ZrAuIn (P-42m)

This crystal was derived from ZrAuIn (F-43m) by rearranging the Zr and In atoms into a pattern of space group P-42m.

The geometry is from r2SCAN (VASP, 450 eV cutoff) under symmetry constraints. Single-point runs followed with optB86b-vdW (VASP). Values from PBEsol (Quantum ESPRESSO) and the machine-learned potential PET-OMAD-S follow a separate relaxation.

Computing times, on virtual CPUs of a shared Intel Xeon server
Method | k-points | One run
r2SCAN (VASP) | 5×5×5 | not given
r2SCAN (GPAW) | 5×5×5 | 9.7 min on 8 CPUs
PBEsol (Quantum ESPRESSO) | 5×5×5 | not given
optB86b-vdW (VASP) | 5×5×5 | not given
SCAN (VASP) | 5×5×5 | not given
HSE06 (VASP) | 3×3×3 | not given
HSEsol (VASP) | 3×3×3 | not given
PET-OMAD-S | n/a | under 1 s on 1 CPU
One run is the wall time to compute the 12-atom cell from scratch, at fixed geometry with those k-points, plus any analysis of its bands, orbitals and charges, which differs between methods.

The density of states is a broadened average over interpolated bands, and can be 20% or more from the value at the Fermi level itself.

The crystal is tetragonal (P-42m). Its primitive cell in POSCAR format:
ZrAuIn
1.0
0 -6.5847 0
-6.5847 0 0
0 0 -6.4503
Zr In Au
4 4 4
Direct
0 0 0
0 0.5 0.5
0.5 0 0.5
0.5 0.5 0.5
0.5 0.5 0
0.5 0 0
0 0.5 0
0 0 0.5
0.2495 0.2495 0.2597
0.2495 0.7505 0.7403
0.7505 0.2495 0.7403
0.7505 0.7505 0.2597

Property | r2SCAN | PBEsol | PET-OMAD-S | optB86b-vdW
Formation energy (eV/atom) | −0.370 | −0.284 | −0.279 | n/a
Volume per atom (Å³) | 23.31 | 22.69 | 22.76 | n/a
Bulk modulus (GPa) | n/a | n/a | 102 | n/a
Density of states within 0.4 eV of E_F (states/eV per atom) | 0.52 | 0.61 | n/a | 0.63

It has no band gap in r2SCAN.

At 0 K, PET-OMAD-S finds no imaginary vibration at the zone centre. In r2SCAN another ordering, of space group F-43m, lies 254 meV/atom lower.